Computed properties of Rb2AgInBrCl5 (I4mm)

Rb2AgInBrCl5 was derived from Cs2AgInBr6 (Fm-3m) by replacing Cs by Rb, then replacing 83.3% of the Br by Cl in an ordered pattern.

VASP relaxed the cell in PBEsol, with PBE PAW potentials (Cl, Br, Rb_sv, Ag, In_d), a 450 eV cutoff, Gaussian smearing of 0.02 eV. A copy was also relaxed with the machine-learned potential PET-MAD-S 1.6.

Computing times, on virtual CPUs of a shared server
Method | k-points | One run
PBEsol (VASP) | 5×5×5 | 3.8 min on 1 CPU
PET-MAD-S 1.6 | n/a | under 1 s on 1 CPU
One run is the wall time to compute the 10-atom cell from scratch, at fixed geometry with those k-points, plus any analysis of its bands, orbitals and charges, which differs between methods.

A machine-learned potential finds that this structure, once disturbed, distorts and gains at least 8 meV per atom. The formation energy's elemental references include the Br2 molecule.

The crystal is tetragonal (I4mm). Its primitive cell in extended XYZ format, in Å:
10
Lattice="-3.6449 -3.6449 5.2901 -3.6449 3.6449 5.2901 -7.2899 0 0" pbc="T T T"
Cl -5.429 -1.861 5.327
Cl -7.29 0 2.572
Cl -9.151 1.861 5.327
Cl -5.429 1.861 5.327
Cl -9.151 -1.861 5.327
Br -7.29 0 7.956
Ag -7.29 0 5.192
In -7.29 0 0.037
Rb -10.935 0 7.918
Rb -3.645 0 2.628

Property | Method and value
Band gap (eV) | PBEsol gives 0.61
Formation energy (eV/atom) | PBEsol gives −1.366, PET-MAD-S 1.6 gives −1.608
Volume per atom (Å³) | PBEsol gives 28.11, PET-MAD-S 1.6 gives 29.05
Harmonic-mean electron mass (m_e) | PBEsol gives 0.240

In PBEsol the gap is direct; the valence edge is mainly Ag d and Cl p; the conduction edge is mainly In s and Ag s.

At 0 K, PET-MAD-S 1.6 finds it unstable, with imaginary vibration at the zone centre (down to 46i cm⁻¹).